Relaxed structures: InAlS2

In InAlS2, every S atom was replaced by Se or Te. Each began in the structure of InAlS2, and the atoms and the lattice relaxed within its symmetry.

InAlS2 (P-1), relaxed in PBEsol (VASP):
{"group": "P-1", "cell": {"a": 5.881, "b": 6.336, "c": 6.35, "alpha": 76.55, "beta": 62.47, "gamma": 62.36}, "sites": [["Al", "2i", 0.24, 0.0104, 0.5098], ["In", "2i", 0.3145, 0.4368, 0.934], ["S", "2i", 0.1628, 0.6925, 0.502], ["S", "2i", 0.3576, 0.9979, 0.8066]]}

InAlS2 (P-1), relaxed in WC (SIESTA):
{"group": "P-1", "cell": {"a": 5.963, "b": 6.286, "c": 6.289, "alpha": 77.84, "beta": 62.07, "gamma": 62.07}, "sites": [["Al", "2i", 0.2501, 0.9896, 0.5102], ["In", "2i", 0.2497, 0.4493, 0.0513], ["S", "2i", 0.1652, 0.9975, 0.187], ["S", "2i", 0.3347, 0.3131, 0.5025]]}

InAlSe2 (started in C2/c), relaxed in WC (SIESTA):
{"group": "P-1", "cell": {"a": 6.272, "b": 6.466, "c": 6.47, "alpha": 76.54, "beta": 61.14, "gamma": 61.13}, "sites": [["Al", "2i", 0.25, 0.9982, 0.5017], ["In", "2i", 0.2497, 0.4893, 0.011], ["Se", "2i", 0.1655, 0.9998, 0.1708], ["Se", "2i", 0.3345, 0.3294, 0.4999]]}

InAlSe2 (P-1), held on the lattice of InAlS2, relaxed in PBEsol (VASP):
{"group": "P-1", "cell": {"a": 5.886, "b": 6.335, "c": 6.352, "alpha": 76.5, "beta": 62.45, "gamma": 62.36}, "sites": [["Al", "2i", 0.248, 0.0025, 0.5018], ["In", "2i", 0.2849, 0.4668, 0.9633], ["Se", "2i", 0.1689, 0.6645, 0.5004], ["Se", "2i", 0.3344, 0.9993, 0.8345]]}

InAlSe2 (P-1), held on the lattice of InAlS2, relaxed in WC (SIESTA):
{"group": "P-1", "cell": {"a": 5.968, "b": 6.283, "c": 6.295, "alpha": 77.92, "beta": 62.08, "gamma": 62.08}, "sites": [["Al", "2i", 0.2501, 0.9979, 0.5018], ["In", "2i", 0.2494, 0.4934, 0.0077], ["Se", "2i", 0.1697, 0.0001, 0.1603], ["Se", "2i", 0.3301, 0.3402, 0.4999]]}
